Relaxed structures: BaAg2SnSe4

One point defect at a time was put into BaAg2SnSe4: Ag-on-Sn antisite; Ba vacancy. The perfect cell has 32 atoms. Its lattice was held, and the atoms relaxed.

BaAg2SnSe4 (I222), relaxed in r2SCAN (VASP):
{"group": "I222", "cell": {"a": 7.14, "b": 7.583, "c": 8.455}, "sites": [["Ag", "4j", 0, 0.5, 0.1773], ["Ba", "2a", 0, 0, 0], ["Se", "8k", 0.2056, 0.1939, 0.3266], ["Sn", "2c", 0, 0, 0.5]]}

A neutral Ag-on-Sn antisite in BaAg2SnSe4 (I222), 32-atom cell, spin-polarized, relaxed in r2SCAN (VASP):
{"group": "F222", "cell": {"a": 14.279, "b": 15.166, "c": 16.91}, "sites": [["Ag", "4a", 0, 0, 0], ["Ag", "16k", 0.0054, 0.2404, 0.8401], ["Ag", "16k", 0.2488, 0.0049, 0.9123], ["Ba", "8g", 0, 0, 0.2393], ["Ba", "8h", 0.25, 0.25, 0.5013], ["Se", "16k", 0.1036, 0.0944, 0.4107], ["Se", "16k", 0.1059, 0.1047, 0.9185], ["Se", "16k", 0.1444, 0.1533, 0.6645], ["Se", "16k", 0.1479, 0.1527, 0.162], ["Sn", "4b", 0, 0, 0.5], ["Sn", "4c", 0.25, 0.25, 0.25], ["Sn", "4d", 0.25, 0.25, 0.75]]}

A neutral Ag-on-Sn antisite in BaAg2SnSe4 (I222), 32-atom cell, spin-polarized, relaxed in PBE (GPAW):
{"group": "F222", "cell": {"a": 14.292, "b": 15.423, "c": 17.142}, "sites": [["Ag", "4a", 0, 0, 0], ["Ag", "16k", 0.0061, 0.2387, 0.8394], ["Ag", "16k", 0.25, 0.007, 0.9107], ["Ba", "8g", 0, 0, 0.2394], ["Ba", "8h", 0.25, 0.25, 0.5015], ["Se", "16k", 0.1045, 0.0931, 0.41], ["Se", "16k", 0.1053, 0.1036, 0.9169], ["Se", "16k", 0.1439, 0.1547, 0.6635], ["Se", "16k", 0.148, 0.1532, 0.1612], ["Sn", "4b", 0, 0, 0.5], ["Sn", "4c", 0.25, 0.25, 0.25], ["Sn", "4d", 0.25, 0.25, 0.75]]}

A neutral Ba vacancy in BaAg2SnSe4 (I222), 32-atom cell, relaxed in r2SCAN (VASP):
{"group": "F222", "cell": {"a": 14.279, "b": 15.166, "c": 16.91}, "sites": [["Ag", "16k", 0.0079, 0.2327, 0.086], ["Ag", "16k", 0.2494, 0.0011, 0.6607], ["Ba", "4b", 0, 0, 0.5], ["Ba", "4c", 0.25, 0.25, 0.25], ["Ba", "4d", 0.25, 0.25, 0.75], ["Se", "16k", 0.1021, 0.097, 0.6616], ["Se", "16k", 0.1068, 0.0985, 0.1685], ["Se", "16k", 0.1453, 0.1576, 0.4166], ["Se", "16k", 0.1471, 0.1486, 0.9105], ["Sn", "8g", 0, 0, 0.2497], ["Sn", "8h", 0.25, 0.25, 0.5076]]}

A neutral Ba vacancy in BaAg2SnSe4 (I222), 32-atom cell, relaxed in PBE (GPAW):
{"group": "F222", "cell": {"a": 14.292, "b": 15.423, "c": 17.142}, "sites": [["Ag", "16k", 0.0088, 0.2293, 0.0862], ["Ag", "16k", 0.2497, 0.0008, 0.8398], ["Ba", "4b", 0, 0, 0.5], ["Ba", "4c", 0.25, 0.25, 0.25], ["Ba", "4d", 0.25, 0.25, 0.75], ["Se", "16k", 0.1032, 0.0958, 0.6594], ["Se", "16k", 0.1072, 0.0986, 0.1703], ["Se", "16k", 0.1441, 0.1597, 0.4166], ["Se", "16k", 0.1479, 0.1491, 0.9084], ["Sn", "8g", 0, 0, 0.2518], ["Sn", "8h", 0.25, 0.25, 0.5083]]}
